Monoclinic CsLiZrBr4Cl2 from first principles

CsLiZrBr4Cl2 was modelled from CsLiSnCl6 (P312) by replacing 66.7% of the Cl by Br in an ordered pattern, then replacing Sn by Zr.

r2SCAN: meta-GGA DFT, gave the structure
HSE06: hybrid DFT, at the r2SCAN geometry
PBEsol: plane-wave DFT, relaxed for itself

Computing times, on virtual CPUs of a shared AMD EPYC server
Method | k-points | One run
r2SCAN | 5×5×4 | 1.9 min on 1 CPU
PBEsol | 5×5×4 | 62 s on 1 CPU
HSE06 | 3×3×2 | 50 s on 1 CPU
One run is the wall time to compute the 9-atom cell from scratch, at fixed geometry with those k-points, plus any analysis of its bands, orbitals and charges, which differs between methods.

The formation energy's elemental references include the Br2 molecule.

The crystal is monoclinic (C2). Its primitive cell in POSCAR format:
CsLiZrBr4Cl2
1.0
6.8829 0.0351 0.0146
-3.335 5.863 -0.0292
0.1834 -0.3225 8.0229
Li Br Cl Zr Cs
1 4 2 1 1
Direct
0.3485 0.6742 0.5
0.3794 0.0341 0.7006
0.9973 0.3839 0.6959
0.9973 0.6134 0.3041
0.3794 0.3453 0.2994
0.6405 0.6401 0.6634
0.6405 0.0004 0.3366
0.6726 0.3363 0.5
0.9447 0.9724 0

Cs has 4 Br at 3.66 to 3.67 and 2 Cl at 3.43 Å; Li has 4 Br at 2.76 to 2.77 and 2 Cl at 2.54 Å; Zr has 4 Br at 2.64 and 2 Cl at 2.48 Å.

Property | Method and value
Band gap (eV) | r2SCAN gives 3.46, HSE06 gives 4.24, PBEsol gives 3.07
Formation energy (eV/atom) | r2SCAN gives −1.995, PBEsol gives −1.791
Volume per atom (Å³) | r2SCAN gives 36.07, PBEsol gives 34.77
Bulk modulus (GPa) | PBEsol gives 12
Long-wavelength refractive index | r2SCAN gives 1.68, PBEsol gives 1.75
Shear modulus (GPa) | PBEsol gives 4

In r2SCAN the gap is nearly direct; the valence edge is mainly Br p; the conduction edge is mainly Zr d.

At 0 K, r2SCAN finds a vibration that is very soft or unstable.